Relaxed structures: Ag6Cu

Films of Ag6Cu with (11-20) faces were cut to different thicknesses. Each has the bulk's composition, and bare surfaces. Indices refer to the conventional cell of the ordered crystal (R-3m). On the cubic axes of the simpler crystal in which Cu and Ag aren't told apart, (11-20) is of the type {110}. The in-plane lattice was held at the bulk's, and all atoms relaxed.

Ag6Cu (R-3m), relaxed in PBEsol:
{"group": "R-3m", "cell": {"a": 2.845, "c": 47.852}, "sites": [["Ag", "6c", 0, 0, 0.1421], ["Ag", "6c", 0, 0, 0.2896], ["Ag", "6c", 0, 0, 0.4264], ["Cu", "3a", 0, 0, 0]]}

The (11-20) surface of Ag6Cu (R-3m), 4.3 Å film, relaxed in r2SCAN:
21
Lattice="16.2056 -0.002 0 -0.5106 4.9589 0 0 0 15.8446" pbc="T T F"
Ag 11.632 0.328 6.507
Ag 2.007 1.091 6.522
Ag 9.118 1.77 6.516
Ag 6.577 3.187 6.516
Ag 13.688 3.866 6.522
Ag 4.063 4.629 6.507
Cu -0.255 2.479 6.754
Cu 0 0 7.922
Ag 6.841 0.712 7.922
Ag 13.878 1.361 7.922
Ag 4.302 2.14 7.922
Ag 11.393 2.817 7.922
Ag 1.817 3.596 7.922
Ag 8.854 4.245 7.922
Cu -0.255 2.479 9.09
Ag 11.632 0.328 9.338
Ag 2.007 1.091 9.322
Ag 9.118 1.77 9.329
Ag 6.577 3.187 9.329
Ag 13.688 3.866 9.322
Ag 4.063 4.629 9.338

The (11-20) surface of Ag6Cu (R-3m), 4.3 Å film, relaxed in PBEsol:
21
Lattice="16.0349 -0.0002 0 -0.5046 4.9013 0 0 0 15.8446" pbc="T T F"
Ag 11.503 0.326 6.525
Ag 2.001 1.077 6.534
Ag 9.018 1.749 6.53
Ag 6.512 3.152 6.53
Ag 13.529 3.824 6.534
Ag 4.027 4.575 6.525
Cu -0.252 2.451 6.753
Cu 0 0 7.922
Ag 6.772 0.705 7.922
Ag 13.724 1.352 7.922
Ag 4.265 2.115 7.922
Ag 11.265 2.786 7.922
Ag 1.806 3.549 7.922
Ag 8.759 4.196 7.922
Cu -0.252 2.451 9.092
Ag 11.503 0.326 9.32
Ag 2.001 1.077 9.31
Ag 9.018 1.749 9.315
Ag 6.512 3.152 9.315
Ag 13.529 3.824 9.31
Ag 4.027 4.575 9.32

The (11-20) surface of Ag6Cu (R-3m), 5.7 Å film, relaxed in r2SCAN:
28
Lattice="16.2056 -0.002 0 -0.5106 4.9589 0 0 0 17.2669" pbc="T T F"
Ag 11.621 0.262 6.534
Ag 9.102 1.736 6.527
Ag 6.593 3.221 6.527
Ag 4.074 4.695 6.534
Ag 2.023 1.169 6.564
Ag 13.672 3.788 6.564
Cu -0.255 2.479 7.001
Cu 0 0 7.835
Ag 4.331 2.211 7.838
Ag 11.364 2.746 7.838
Ag 6.844 0.739 7.851
Ag 13.862 1.284 7.862
Ag 1.833 3.673 7.862
Ag 8.851 4.218 7.851
Ag 11.619 0.267 9.429
Ag 2.089 1.193 9.405
Ag 9.106 1.739 9.416
Cu -0.255 2.479 9.432
Ag 6.589 3.218 9.416
Ag 13.606 3.763 9.405
Ag 4.076 4.69 9.429
Cu 0 0 10.266
Ag 6.848 0.742 10.739
Ag 13.927 1.308 10.703
Ag 4.329 2.215 10.733
Ag 11.366 2.742 10.733
Ag 1.768 3.648 10.703
Ag 8.847 4.215 10.739

The (11-20) surface of Ag6Cu (R-3m), 5.7 Å film, relaxed in PBEsol:
28
Lattice="16.0349 -0.0002 0 -0.5046 4.9013 0 0 0 17.2669" pbc="T T F"
Ag 11.496 0.272 6.556
Ag 2.013 1.142 6.584
Ag 9.006 1.722 6.553
Ag 6.524 3.179 6.553
Ag 13.518 3.759 6.584
Ag 4.034 4.629 6.556
Cu -0.252 2.451 6.98
Cu 0 0 7.86
Ag 6.773 0.727 7.867
Ag 13.711 1.286 7.878
Ag 4.29 2.175 7.854
Ag 11.241 2.726 7.854
Ag 1.819 3.615 7.878
Ag 8.757 4.175 7.867
Ag 11.493 0.276 9.412
Ag 2.071 1.164 9.389
Ag 9.01 1.724 9.4
Cu -0.252 2.451 9.407
Ag 6.521 3.177 9.4
Ag 13.459 3.737 9.389
Ag 4.037 4.625 9.412
Cu 0 0 10.287
Ag 6.776 0.729 10.714
Ag 13.77 1.308 10.682
Ag 4.286 2.178 10.711
Ag 11.244 2.723 10.711
Ag 1.76 3.593 10.682
Ag 8.754 4.172 10.714

The (11-20) surface of Ag6Cu (R-3m), 7.1 Å film, relaxed in r2SCAN:
35
Lattice="16.2056 -0.002 0 -0.5106 4.9589 0 0 0 18.6892" pbc="T T F"
Ag 11.628 0.283 6.504
Ag 9.113 1.75 6.503
Ag 6.582 3.207 6.503
Ag 4.067 4.674 6.504
Ag 1.993 1.116 6.56
Ag 13.702 3.841 6.56
Cu -0.255 2.479 6.962
Ag 6.849 0.731 7.839
Ag 4.323 2.183 7.837
Ag 11.372 2.774 7.837
Ag 8.846 4.226 7.839
Ag 13.857 1.324 7.877
Ag 1.838 3.633 7.877
Cu 0 0 8.024
Ag 11.597 0.279 9.345
Ag 2.065 1.152 9.345
Ag 9.105 1.752 9.345
Cu -0.255 2.479 9.345
Ag 6.59 3.205 9.345
Ag 13.63 3.805 9.345
Ag 4.098 4.678 9.345
Cu 0 0 10.665
Ag 13.857 1.324 10.812
Ag 1.838 3.633 10.812
Ag 6.849 0.731 10.85
Ag 4.323 2.183 10.852
Ag 11.372 2.774 10.852
Ag 8.846 4.226 10.85
Cu -0.255 2.479 11.727
Ag 1.993 1.116 12.129
Ag 13.702 3.841 12.129
Ag 11.628 0.283 12.185
Ag 9.113 1.75 12.186
Ag 6.582 3.207 12.186
Ag 4.067 4.674 12.185

The (11-20) surface of Ag6Cu (R-3m), 7.1 Å film, relaxed in PBEsol:
35
Lattice="16.0349 -0.0002 0 -0.5046 4.9013 0 0 0 18.6892" pbc="T T F"
Ag 11.502 0.289 6.535
Ag 9.014 1.732 6.532
Ag 6.516 3.169 6.532
Ag 4.028 4.612 6.535
Ag 1.987 1.098 6.586
Ag 13.543 3.803 6.586
Cu -0.252 2.451 6.956
Ag 6.778 0.721 7.861
Ag 13.708 1.321 7.898
Ag 4.282 2.153 7.861
Ag 11.248 2.748 7.861
Ag 1.823 3.58 7.898
Ag 8.752 4.18 7.861
Cu 0 0 8.028
Ag 11.473 0.283 9.345
Ag 2.049 1.128 9.345
Ag 9.009 1.734 9.345
Cu -0.252 2.451 9.345
Ag 6.521 3.167 9.345
Ag 13.481 3.773 9.345
Ag 4.058 4.618 9.345
Cu 0 0 10.661
Ag 6.778 0.721 10.828
Ag 13.708 1.321 10.792
Ag 4.282 2.153 10.828
Ag 11.248 2.748 10.828
Ag 1.823 3.58 10.792
Ag 8.752 4.18 10.828
Cu -0.252 2.451 11.733
Ag 1.987 1.098 12.104
Ag 13.543 3.803 12.104
Ag 11.502 0.289 12.154
Ag 9.014 1.732 12.157
Ag 6.516 3.169 12.157
Ag 4.028 4.612 12.154
